Relaxed structures: SrMg2Y

In SrMg2Y, every Mg atom was replaced by Al, Zn or Ag. Each began in the structure of SrMg2Y, and the atoms and the lattice relaxed within its symmetry.

SrMg2Y (Fm-3m), relaxed in PBEsol (our DFT code):
{"group": "Fm-3m", "cell": {"a": 7.867}, "sites": [["Mg", "8c", 0.25, 0.25, 0.25], ["Sr", "4a", 0, 0, 0], ["Y", "4b", 0, 0, 0.5]]}

SrMg2Y (Fm-3m), relaxed in LDA (VASP):
{"group": "Fm-3m", "cell": {"a": 7.752}, "sites": [["Mg", "8c", 0.25, 0.25, 0.25], ["Sr", "4a", 0, 0, 0], ["Y", "4b", 0, 0, 0.5]]}

SrMg2Y (Fm-3m), relaxed in rMS-RPBEl (VASP):
{"group": "Fm-3m", "cell": {"a": 8.056}, "sites": [["Mg", "8c", 0.25, 0.25, 0.25], ["Sr", "4a", 0, 0, 0], ["Y", "4b", 0, 0, 0.5]]}

SrMg2Y (Fm-3m), relaxed in TPSS (VASP):
{"group": "Fm-3m", "cell": {"a": 7.936}, "sites": [["Mg", "8c", 0.25, 0.25, 0.25], ["Sr", "4a", 0, 0, 0], ["Y", "4b", 0, 0, 0.5]]}

SrMg2Y (Fm-3m), relaxed in HSE06 (our DFT code):
{"group": "Fm-3m", "cell": {"a": 7.992}, "sites": [["Mg", "8c", 0.25, 0.25, 0.25], ["Sr", "4a", 0, 0, 0], ["Y", "4b", 0, 0, 0.5]]}

SrMg2Y (Fm-3m), relaxed in WC (SIESTA):
{"group": "Fm-3m", "cell": {"a": 7.854}, "sites": [["Mg", "8c", 0.25, 0.25, 0.25], ["Sr", "4a", 0, 0, 0], ["Y", "4b", 0, 0, 0.5]]}

SrAl2Y (Fm-3m), relaxed in PBEsol (our DFT code):
{"group": "Fm-3m", "cell": {"a": 7.418}, "sites": [["Al", "8c", 0.25, 0.25, 0.25], ["Sr", "4a", 0, 0, 0], ["Y", "4b", 0, 0, 0.5]]}

SrAl2Y (Fm-3m), relaxed in LDA (VASP):
{"group": "Fm-3m", "cell": {"a": 7.343}, "sites": [["Al", "8c", 0.25, 0.25, 0.25], ["Sr", "4a", 0, 0, 0], ["Y", "4b", 0, 0, 0.5]]}

SrAl2Y (Fm-3m), relaxed in rMS-RPBEl (VASP):
{"group": "Fm-3m", "cell": {"a": 7.56}, "sites": [["Al", "8c", 0.25, 0.25, 0.25], ["Sr", "4a", 0, 0, 0], ["Y", "4b", 0, 0, 0.5]]}

SrAl2Y (Fm-3m), relaxed in TPSS (VASP):
{"group": "Fm-3m", "cell": {"a": 7.474}, "sites": [["Al", "8c", 0.25, 0.25, 0.25], ["Sr", "4a", 0, 0, 0], ["Y", "4b", 0, 0, 0.5]]}

SrAl2Y (Fm-3m), relaxed in HSE06 (our DFT code):
{"group": "Fm-3m", "cell": {"a": 7.512}, "sites": [["Al", "8c", 0.25, 0.25, 0.25], ["Sr", "4a", 0, 0, 0], ["Y", "4b", 0, 0, 0.5]]}

SrAl2Y (Fm-3m), relaxed in WC (SIESTA):
{"group": "Fm-3m", "cell": {"a": 7.443}, "sites": [["Al", "8c", 0.25, 0.25, 0.25], ["Sr", "4a", 0, 0, 0], ["Y", "4b", 0, 0, 0.5]]}

SrZn2Y (Fm-3m), relaxed in PBEsol (our DFT code):
{"group": "Fm-3m", "cell": {"a": 7.307}, "sites": [["Sr", "4a", 0, 0, 0], ["Y", "4b", 0, 0, 0.5], ["Zn", "8c", 0.25, 0.25, 0.25]]}

SrZn2Y (Fm-3m), relaxed in LDA (VASP):
{"group": "Fm-3m", "cell": {"a": 7.197}, "sites": [["Sr", "4a", 0, 0, 0], ["Y", "4b", 0, 0, 0.5], ["Zn", "8c", 0.25, 0.25, 0.25]]}

SrZn2Y (Fm-3m), relaxed in rMS-RPBEl (VASP):
{"group": "Fm-3m", "cell": {"a": 7.484}, "sites": [["Sr", "4a", 0, 0, 0], ["Y", "4b", 0, 0, 0.5], ["Zn", "8c", 0.25, 0.25, 0.25]]}

SrZn2Y (Fm-3m), relaxed in TPSS (VASP):
{"group": "Fm-3m", "cell": {"a": 7.365}, "sites": [["Sr", "4a", 0, 0, 0], ["Y", "4b", 0, 0, 0.5], ["Zn", "8c", 0.25, 0.25, 0.25]]}

SrZn2Y (Fm-3m), relaxed in HSE06 (our DFT code):
{"group": "Fm-3m", "cell": {"a": 7.487}, "sites": [["Sr", "4a", 0, 0, 0], ["Y", "4b", 0, 0, 0.5], ["Zn", "8c", 0.25, 0.25, 0.25]]}

SrZn2Y (Fm-3m), relaxed in WC (SIESTA):
{"group": "Fm-3m", "cell": {"a": 7.298}, "sites": [["Sr", "4a", 0, 0, 0], ["Y", "4b", 0, 0, 0.5], ["Zn", "8c", 0.25, 0.25, 0.25]]}

SrAg2Y (Fm-3m), relaxed in PBEsol (our DFT code):
{"group": "Fm-3m", "cell": {"a": 7.378}, "sites": [["Ag", "8c", 0.25, 0.25, 0.25], ["Sr", "4a", 0, 0, 0], ["Y", "4b", 0, 0, 0.5]]}

SrAg2Y (Fm-3m), relaxed in LDA (VASP):
{"group": "Fm-3m", "cell": {"a": 7.277}, "sites": [["Ag", "8c", 0.25, 0.25, 0.25], ["Sr", "4a", 0, 0, 0], ["Y", "4b", 0, 0, 0.5]]}

SrAg2Y (Fm-3m), relaxed in rMS-RPBEl (VASP):
{"group": "Fm-3m", "cell": {"a": 7.543}, "sites": [["Ag", "8c", 0.25, 0.25, 0.25], ["Sr", "4a", 0, 0, 0], ["Y", "4b", 0, 0, 0.5]]}

SrAg2Y (Fm-3m), relaxed in TPSS (VASP):
{"group": "Fm-3m", "cell": {"a": 7.468}, "sites": [["Ag", "8c", 0.25, 0.25, 0.25], ["Sr", "4a", 0, 0, 0], ["Y", "4b", 0, 0, 0.5]]}

SrAg2Y (Fm-3m), relaxed in HSE06 (our DFT code):
{"group": "Fm-3m", "cell": {"a": 7.546}, "sites": [["Ag", "8c", 0.25, 0.25, 0.25], ["Sr", "4a", 0, 0, 0], ["Y", "4b", 0, 0, 0.5]]}

SrAg2Y (Fm-3m), relaxed in WC (SIESTA):
{"group": "Fm-3m", "cell": {"a": 7.367}, "sites": [["Ag", "8c", 0.25, 0.25, 0.25], ["Sr", "4a", 0, 0, 0], ["Y", "4b", 0, 0, 0.5]]}

SrAg2Y (Fm-3m), held on the lattice of SrMg2Y, relaxed in r2SCAN (our DFT code):
{"group": "Fm-3m", "cell": {"a": 7.982}, "sites": [["Ag", "8c", 0.25, 0.25, 0.25], ["Sr", "4a", 0, 0, 0], ["Y", "4b", 0, 0, 0.5]]}

SrAg2Y (Fm-3m), held on the lattice of SrMg2Y, relaxed in PBEsol (our DFT code):
{"group": "Fm-3m", "cell": {"a": 7.867}, "sites": [["Ag", "8c", 0.25, 0.25, 0.25], ["Sr", "4a", 0, 0, 0], ["Y", "4b", 0, 0, 0.5]]}

SrAg2Y (Fm-3m), held on the lattice of SrMg2Y, relaxed in LDA (VASP):
{"group": "Fm-3m", "cell": {"a": 7.751}, "sites": [["Ag", "8c", 0.25, 0.25, 0.25], ["Sr", "4a", 0, 0, 0], ["Y", "4b", 0, 0, 0.5]]}

SrAg2Y (Fm-3m), held on the lattice of SrMg2Y, relaxed in rMS-RPBEl (VASP):
{"group": "Fm-3m", "cell": {"a": 8.056}, "sites": [["Ag", "8c", 0.25, 0.25, 0.25], ["Sr", "4a", 0, 0, 0], ["Y", "4b", 0, 0, 0.5]]}

SrAg2Y (Fm-3m), held on the lattice of SrMg2Y, relaxed in TPSS (VASP):
{"group": "Fm-3m", "cell": {"a": 7.936}, "sites": [["Ag", "8c", 0.25, 0.25, 0.25], ["Sr", "4a", 0, 0, 0], ["Y", "4b", 0, 0, 0.5]]}

SrAg2Y (Fm-3m), held on the lattice of SrMg2Y, relaxed in HSE06 (our DFT code):
{"group": "Fm-3m", "cell": {"a": 7.992}, "sites": [["Ag", "8c", 0.25, 0.25, 0.25], ["Sr", "4a", 0, 0, 0], ["Y", "4b", 0, 0, 0.5]]}

SrAg2Y (Fm-3m), held on the lattice of SrMg2Y, relaxed in WC (SIESTA):
{"group": "Fm-3m", "cell": {"a": 7.854}, "sites": [["Ag", "8c", 0.25, 0.25, 0.25], ["Sr", "4a", 0, 0, 0], ["Y", "4b", 0, 0, 0.5]]}
